Crystal record: Si2HfMo2N5 (R3m)

This crystal was derived from Ti2VMo2N5 (R3m; itself made from TiN by substitution) by replacing Ti by Si, then replacing V by Hf.

How was it computed?
We optimised the atoms and lattice with plane-wave PBEsol in our DFT code, keeping the symmetry. For comparison we relaxed it with the machine-learned potential PET-OMat-S.

Computing times, on virtual CPUs of a shared Intel Xeon (Granite Rapids) server
Method | k-points | One run
PBEsol (our DFT code) | 12×12×12 | 2.6 min on 2 CPUs
r2SCAN (our DFT code) | 12×12×12 | 4.7 min on 1 CPU
PET-OMat-S | n/a | under 1 s on 1 CPU
One run is the wall time to compute the 10-atom cell from scratch, at fixed geometry with those k-points, plus any analysis of its bands, orbitals and charges, which differs between methods.

A machine-learned potential finds that this structure, once disturbed, distorts and gains at least 6 meV per atom. The density of states is a broadened average over interpolated bands, and can be 20% or more from the value at the Fermi level itself.

Where are the atoms?
The crystal is trigonal (R3m). Its primitive cell in POSCAR format:
Si2HfMo2N5
1.0
0 -1.4014 2.4274
0 -1.4014 -2.4274
13.6367 1.4014 -0.8091
N Si Hf Mo
5 2 1 2
Direct
0.5901 0.2951 0.8852
0.8235 0.9117 0.7352
0.9944 0.4972 0.4916
0.1772 0.0886 0.2657
0.4106 0.7053 0.1158
0.2046 0.6023 0.8069
0.7977 0.3988 0.1965
0.4041 0.2021 0.6062
0.0012 0.0006 0.0018
0.5967 0.7984 0.3951

What is known of its stability?
At 0 K, PET-OMat-S finds it unstable, with imaginary vibration at the zone centre (down to 34i cm⁻¹).

What does the calculation predict?
Formation energy (eV/atom): PBEsol gives −0.647, PET-OMat-S gives −0.511
Volume per atom (Å³): PBEsol gives 9.28, PET-OMat-S gives 9.61
Density of states at E_F (states/eV per atom): PBEsol gives 0.34

It has no band gap in PBEsol, and the states at the Fermi level are mainly Mo d. Local-orbital PBEsol in the program SIESTA disagrees on the formation energy, giving −0.868 eV/atom.